Computed properties of In4GaP2As3 (Cm)

The starting structure is that of InAs (F-43m), with 2/5 of the As replaced by P and 1/5 of the In replaced by Ga in one ordered arrangement.

How was it computed?
r2SCAN: meta-GGA DFT (VASP), gave the structure
HSE06: hybrid DFT (VASP), at the r2SCAN geometry
PBEsol: plane-wave DFT (VASP), relaxed for itself

Computing times, on virtual CPUs of a shared Intel Xeon server
Method | k-points | One run
r2SCAN (VASP) | 6×4×6 | 3.3 min on 12 CPUs
PBEsol (VASP) | 6×4×6 | 2.5 min on 4 CPUs
SCAN+rVV10 (VASP) | 6×4×6 | 6.2 min on 6 CPUs
B1WC (VASP) | 3×3×3 | 6.2 min on 16 CPUs
HSE06 (VASP) | 4×3×4 | 43 min on 16 CPUs
One run is the wall time to compute the 10-atom cell from scratch, at fixed geometry with those k-points, plus any analysis of its bands, orbitals and charges, which differs between methods. Semilocal runs correct the energies, forces and stresses of HSE06 (VASP) for a coarse k-mesh, and a single run's time leaves them out.

The formation energy's elemental references include orthorhombic P. The HSE06 k-mesh is coarse, which can put its gap about 0.1 eV off.

Where are the atoms?
Monoclinic, Cm (No. 8), with a = 21.859 Å, b = 4.189 Å, c = 5.925 Å, β = 105.7°
P 2a (0.1983, 0, 0.228), 2a (0.6075, 0, 0.598)
Ga 2a (0.6968, 0, 0.443)
As 2a (0.0029, 0, 0.994), 2a (0.3999, 0, 0.392), 2a (0.7912, 0, 0.783)
In 2a (0.5057, 0, 0.260), 2a (0.8973, 0, 0.652), 2a (0.2936, 0, 0.052), 2a (0.1068, 0, 0.849)

What does the calculation predict?
Property | Method and value
Band gap (eV) | r2SCAN gives 0.42, HSE06 gives 0.76, PBEsol gives 0.00
Formation energy (eV/atom) | r2SCAN gives −0.384, PBEsol gives −0.211
Volume per atom (Å³) | r2SCAN gives 26.12, PBEsol gives 25.87
Harmonic-mean electron mass (m_e) | r2SCAN gives 0.039
Harmonic-mean hole mass (m_e) | r2SCAN gives 0.09

In r2SCAN the valence edge is mainly As p; the conduction edge is mainly In s, As s and P s.

What is known of its stability?
At 0 K, the machine-learned potential PET-OMAD-S finds no imaginary vibration in a supercell of 80 atoms.